Monoclinic La2TaSbO8 from first principles

This crystal was modelled from LaTaO4 (Cmc21) by replacing 50% of the Ta by Sb in an ordered pattern.

We optimised the atoms and lattice with plane-wave PBEsol, keeping the symmetry. We then ran the hybrid HSE06 on the result. For comparison we relaxed it with the machine-learned potential SevenNet-0.

Computing times, on virtual CPUs of a shared Intel Xeon (Granite Rapids) server
Method | k-points | One run
PBEsol | 7×7×5 | 4.1 min on 1 CPU
r2SCAN | 7×7×5 | 2.1 min on 1 CPU
HSE06 | 4×4×3 | 5.8 min on 2 CPUs
SevenNet-0 | n/a | under 1 s on 1 CPU
One run is the wall time to compute the 12-atom cell from scratch, at fixed geometry with those k-points, plus any analysis of its bands, orbitals and charges, which differs between methods.

The HSE06 k-mesh misses a band edge, which was reached by a step of 0.08 eV along the PBEsol bands.

data_La2TaSbO8
_symmetry_space_group_name_H-M 'Cm'
_symmetry_Int_Tables_number 8
_cell_length_a 14.64
_cell_length_b 3.958
_cell_length_c 5.594
_cell_angle_alpha 90
_cell_angle_beta 90.29
_cell_angle_gamma 90
loop_
_atom_site_label
_atom_site_fract_x
_atom_site_fract_y
_atom_site_fract_z
O1 0.9126 0 0.7433
O2 0.089 0 0.2552
O3 0.4668 0 0.0637
O4 0.5307 0 0.5547
O5 0.6992 0 0.4214
O6 0.3025 0 0.9258
O7 0.6655 0 0.9421
O8 0.3341 0 0.4483
La1 0.8297 0 0.1679
La2 0.1708 0 0.6741
Sb1 0.5855 0 0.2211
Ta1 0.4136 0 0.7156

Ta has 6 O at 1.89 to 2.09 Å; Sb has 6 O at 1.94 to 2.04 Å.

At 0 K, SevenNet-0 finds no imaginary vibration in a supercell of 24 atoms.

Band gap (eV): PBEsol gives 3.15, HSE06 gives 4.86
Formation energy (eV/atom): PBEsol gives −2.843, SevenNet-0 gives −2.846
Volume per atom (Å³): PBEsol gives 13.51, SevenNet-0 gives 14.04
Bulk modulus (GPa): SevenNet-0 gives 122
Harmonic-mean electron mass (m_e): PBEsol gives 1.466

In PBEsol the gap is indirect; the valence edge is mainly O p; the conduction edge is mainly Sb s, O p and Ta d.